Relaxed structures: Zr3N2O3

Biaxial strain was applied to Zr3N2O3 in the (001) plane. Positive strain is tensile. Indices refer to the conventional cell of the ordered crystal (Cmc21). The atoms and the rest of the lattice relaxed, so that the only stress is the imposed one.

Zr3N2O3 (Cmc21), relaxed in r2SCAN (VASP):
{"group": "Cmc2_1", "cell": {"a": 3.967, "b": 10.748, "c": 10.8}, "sites": [["N", "4a", 0, 0.048, 0.1135], ["N", "4a", 0, 0.2923, 0.4247], ["O", "4a", 0, 0.0433, 0.3831], ["O", "4a", 0, 0.245, 0.7404], ["O", "4a", 0, 0.308, 0.0814], ["Zr", "4a", 0, 0.1353, 0.5611], ["Zr", "4a", 0, 0.1373, 0.9449], ["Zr", "4a", 0, 0.184, 0.2511]]}

Zr3N2O3 (Cmc21), -0.75% biaxial strain in the (001) plane, relaxed in r2SCAN (VASP):
{"group": "Cmc2_1", "cell": {"a": 3.937, "b": 10.667, "c": 10.863}, "sites": [["N", "4a", 0, 0.0483, 0.1133], ["N", "4a", 0, 0.2917, 0.4243], ["O", "4a", 0, 0.043, 0.383], ["O", "4a", 0, 0.2441, 0.7404], ["O", "4a", 0, 0.3079, 0.0818], ["Zr", "4a", 0, 0.1352, 0.561], ["Zr", "4a", 0, 0.1377, 0.9451], ["Zr", "4a", 0, 0.1836, 0.2511]]}

Zr3N2O3 (Cmc21), -0.75% biaxial strain in the (001) plane, relaxed in PBE (VASP):
{"group": "Cmc2_1", "cell": {"a": 3.955, "b": 10.702, "c": 10.914}, "sites": [["N", "4a", 0, 0.0487, 0.1132], ["N", "4a", 0, 0.2914, 0.4246], ["O", "4a", 0, 0.0422, 0.3825], ["O", "4a", 0, 0.245, 0.74], ["O", "4a", 0, 0.3093, 0.0822], ["Zr", "4a", 0, 0.135, 0.5603], ["Zr", "4a", 0, 0.1379, 0.946], ["Zr", "4a", 0, 0.1836, 0.2512]]}

Zr3N2O3 (Cmc21), -1.5% biaxial strain in the (001) plane, relaxed in r2SCAN (VASP):
{"group": "Cmc2_1", "cell": {"a": 3.908, "b": 10.587, "c": 10.929}, "sites": [["N", "4a", 0, 0.0488, 0.1131], ["N", "4a", 0, 0.2911, 0.424], ["O", "4a", 0, 0.0426, 0.3829], ["O", "4a", 0, 0.2431, 0.7404], ["O", "4a", 0, 0.3078, 0.0823], ["Zr", "4a", 0, 0.1351, 0.5608], ["Zr", "4a", 0, 0.1381, 0.9454], ["Zr", "4a", 0, 0.1831, 0.2511]]}

Zr3N2O3 (Cmc21), -1.5% biaxial strain in the (001) plane, relaxed in PBE (VASP):
{"group": "Cmc2_1", "cell": {"a": 3.925, "b": 10.621, "c": 10.981}, "sites": [["N", "4a", 0, 0.0491, 0.1129], ["N", "4a", 0, 0.2908, 0.4243], ["O", "4a", 0, 0.0419, 0.3824], ["O", "4a", 0, 0.244, 0.74], ["O", "4a", 0, 0.3092, 0.0827], ["Zr", "4a", 0, 0.1349, 0.5601], ["Zr", "4a", 0, 0.1383, 0.9463], ["Zr", "4a", 0, 0.1831, 0.2512]]}

Zr3N2O3 (Cmc21), -2.25% biaxial strain in the (001) plane, relaxed in r2SCAN (VASP):
{"group": "Cmc2_1", "cell": {"a": 3.878, "b": 10.506, "c": 10.999}, "sites": [["N", "4a", 0, 0.0493, 0.1128], ["N", "4a", 0, 0.2903, 0.4237], ["O", "4a", 0, 0.0422, 0.3828], ["O", "4a", 0, 0.242, 0.7405], ["O", "4a", 0, 0.3077, 0.0828], ["Zr", "4a", 0, 0.135, 0.5607], ["Zr", "4a", 0, 0.1385, 0.9456], ["Zr", "4a", 0, 0.1826, 0.2511]]}

Zr3N2O3 (Cmc21), -2.25% biaxial strain in the (001) plane, relaxed in PBE (VASP):
{"group": "Cmc2_1", "cell": {"a": 3.895, "b": 10.54, "c": 11.052}, "sites": [["N", "4a", 0, 0.0496, 0.1127], ["N", "4a", 0, 0.29, 0.4239], ["O", "4a", 0, 0.0415, 0.3823], ["O", "4a", 0, 0.2428, 0.7401], ["O", "4a", 0, 0.3091, 0.0832], ["Zr", "4a", 0, 0.1348, 0.56], ["Zr", "4a", 0, 0.1387, 0.9465], ["Zr", "4a", 0, 0.1826, 0.2512]]}

Zr3N2O3 (Cmc21), -2.25% biaxial strain in the (001) plane, other dimensions held, relaxed in r2SCAN (VASP):
{"group": "Cmc2_1", "cell": {"a": 3.878, "b": 10.506, "c": 10.8}, "sites": [["N", "4a", 0, 0.0492, 0.1136], ["N", "4a", 0, 0.2914, 0.4244], ["O", "4a", 0, 0.0425, 0.3821], ["O", "4a", 0, 0.2411, 0.7415], ["O", "4a", 0, 0.3085, 0.0822], ["Zr", "4a", 0, 0.1344, 0.5611], ["Zr", "4a", 0, 0.1385, 0.9442], ["Zr", "4a", 0, 0.1841, 0.251]]}

Zr3N2O3 (Cmc21), -2.25% biaxial strain in the (001) plane, other dimensions held, relaxed in PBE (VASP):
{"group": "Cmc2_1", "cell": {"a": 3.895, "b": 10.54, "c": 10.85}, "sites": [["N", "4a", 0, 0.0496, 0.1134], ["N", "4a", 0, 0.2911, 0.4247], ["O", "4a", 0, 0.0418, 0.3816], ["O", "4a", 0, 0.2418, 0.7412], ["O", "4a", 0, 0.3099, 0.0826], ["Zr", "4a", 0, 0.1341, 0.5604], ["Zr", "4a", 0, 0.1387, 0.945], ["Zr", "4a", 0, 0.1842, 0.2511]]}
